Monoclinic AgHg2GaS2Se2 from first principles

This crystal was modelled from AgCd2GaS2Se2 (Cm) by replacing Cd by Hg.

HSE06: hybrid DFT (VASP), gave the structure
r2SCAN: meta-GGA DFT (VASP), relaxed for itself
SevenNet-0+D3(BJ): machine-learned potential, relaxed for itself
r2SCAN+rVV10: meta-GGA DFT (VASP), at the HSE06 geometry

Computing times, on virtual CPUs of a shared Intel Xeon server
Method | k-points | One run
HSE06 (VASP) | 4×3×4 | 9.9 min on 16 CPUs
r2SCAN (VASP) | 6×4×6 | 4.8 min on 4 CPUs
r2SCAN+rVV10 (VASP) | 6×4×6 | 11 min on 1 CPU
LMBJ (VASP) | 6×4×6 | 7 min on 1 CPU
HSEsol (VASP) | 4×2×4 | 5.5 min on 12 CPUs
SevenNet-0+D3(BJ) | n/a | under 1 s on 1 CPU
One run is the wall time to compute the 8-atom cell from scratch, at fixed geometry with those k-points, plus any analysis of its bands, orbitals and charges, which differs between methods. Semilocal runs correct the energies, forces and stresses of HSE06 (VASP) for a coarse k-mesh, and a single run's time leaves them out.

Spin-orbit coupling is left out of the properties listed below, though the crystal holds Hg. The formation energy's elemental references include the S8 molecule. The HSE06 k-mesh is coarse, which can put its gap about 0.05 eV off.

The crystal is monoclinic (Cm). Its primitive cell in POSCAR format:
AgHg2GaS2Se2
1.0
0 4.0962 0
-3.1647 0 6.5647
7.6089 -2.0481 0.0501
S Ga Se Ag Hg
2 1 2 1 2
Direct
0.9769 0.3349 0.9538
0.4415 0.749 0.8829
0.517 0.5426 0.0339
0.6921 0.7196 0.3842
0.1931 0.1779 0.3861
0.9999 0.9773 0.9998
0.7956 0.1753 0.5911
0.2517 0.5675 0.5034

Ga has 3 S at 2.25 to 2.46 and 1 Se at 2.41 Å; Ag has 3 S at 2.55 to 2.77 and 1 Se at 2.66 Å; Hg has 1 S at 2.49 to 2.61 and 3 Se at 2.58 to 3.00 Å.

Property | HSE06 | r2SCAN | SevenNet-0+D3(BJ) | r2SCAN+rVV10
Band gap (eV) | 0.68 | 0.19 | n/a | 0.12
Formation energy (eV/atom) | −0.375 | −0.348 | −0.310 | n/a
Volume per atom (Å³) | 25.66 | 25.39 | 25.11 | n/a
Bulk modulus (GPa) | n/a | n/a | 46 | n/a

At 0 K, SevenNet-0+D3(BJ) finds no imaginary vibration in a supercell of 16 atoms.